Crystal record: Rb2K4V2O7 (Pc)

The starting structure is that of K6Co2O7 (P21/c), with Co replaced by V, and the K on one of its sites replaced by Rb.

Method
VASP relaxed the atoms and the lattice in PBE+U, with PBE PAW potentials (O, K_sv, V_pv, Rb_sv), a 520 eV cutoff, Gaussian smearing of 0.05 eV, U = 3.25 eV on V d and 4×3×3 k-points along the computed cell's own vectors. The spins are collinear and spin–orbit coupling is left out, so no moment has an orbital part. An atom's moment is the part within a sphere round it, so the atoms' moments needn't add up to the cell's. In a test, such moments on V to Ni lay typically 0.2 to 0.4 μB from measured ordered moments. In a test, a search of spin orders like the one below ended with antiparallel spins for three in four known antiferromagnets, and with parallel ones for seven in eight ferromagnets.

Computing times, on virtual CPUs of a shared Intel Xeon server
Method | k-points | Work | Runs | Total CPU time
PBE+U (VASP) | 4×3×3 | 1 cell of 30 atoms, relaxed | 25 | 51 h
A total includes any relaxation, mostly from another method's geometry, and further runs for band edges, spin states, other properties or references, whose cells and meshes can differ.

The PBE+U formation energy is against the pure elements, each relaxed by the same method but with no U on V. It includes the fitted corrections of Wang et al. (2021) that the Materials Project uses: −0.687 eV for each O and −1.700 eV for each V. In a test on known compounds, such values lay typically 0.05 eV per atom from measured enthalpies, and over 0.18 in one case of ten. It doesn't show whether the crystal is stable against other compounds.

Structure
The crystal is monoclinic (Pc). Its 30-atom cell in POSCAR format:
Rb2K4V2O7
1.0
6.7632 0 0.0306
0 9.3474 0
-6.3297 0 9.5371
O K V Rb
14 8 4 4
Direct
0.4934 0.4985 0.5036
0.4934 0.0015 0.0036
0.9569 0.6818 0.6446
0.0333 0.1611 0.8514
0.504 0.2962 0.9266
0.4978 0.7986 0.5671
0.4978 0.7014 0.0671
0.504 0.2038 0.4266
0.2521 0.4076 0.1953
0.7572 0.9205 0.3034
0.7572 0.5795 0.8034
0.2521 0.0924 0.6953
0.9569 0.8182 0.1446
0.0333 0.3389 0.3514
0.4023 0.7982 0.7797
0.5974 0.2921 0.722
0.211 0.4729 0.9544
0.7985 0.9753 0.5508
0.7985 0.5247 0.0508
0.211 0.0271 0.4544
0.5974 0.2079 0.222
0.4023 0.7018 0.2797
0.3113 0.3579 0.3658
0.685 0.8582 0.1358
0.685 0.6418 0.6358
0.3113 0.1421 0.8658
0.9525 0.3528 0.5741
0.0474 0.8452 0.9255
0.0474 0.6548 0.4255
0.9525 0.1472 0.0741

Spin moments in μB, in the same order of atoms:
PBE+U: 0.00 0.00 0.00 −0.02 −0.01 0.00 0.00 −0.01 0.01 0.02 0.02 0.01 0.00 −0.02 0.00 0.00 0.00 0.00 0.00 0.00 0.00 0.00 0.93 −0.93 −0.93 0.93 0.00 0.00 0.00 0.00

Results
Net spin moment of the 30-atom cell: PBE+U gives 0.00 μB
Formation energy: PBE+U gives −2.108 eV/atom
Volume: PBE+U gives 20.16 Å³ per atom

In PBE+U the state given has antiparallel spins that cancel, and a gap at the computed k-points. Its spins started with sizes of 3 μB on V. The crystal was first relaxed from a start with parallel spins, and two other patterns of signs were then tried at that geometry. The lower lay 98 meV per atom of V below the first state, so it was relaxed in its turn and is the one given. The first had parallel spins, with a net moment of 4.00 μB for this cell. An order that wasn't tried may lie lower. The relaxation kept the symmetry of the atoms and their starting spins. Any distortions of under 0.02 Å were then averaged out. The crystal started in the space group P21/c and ended in Pc. That change may belong to this one state at 0 K, and need not be seen in a sample.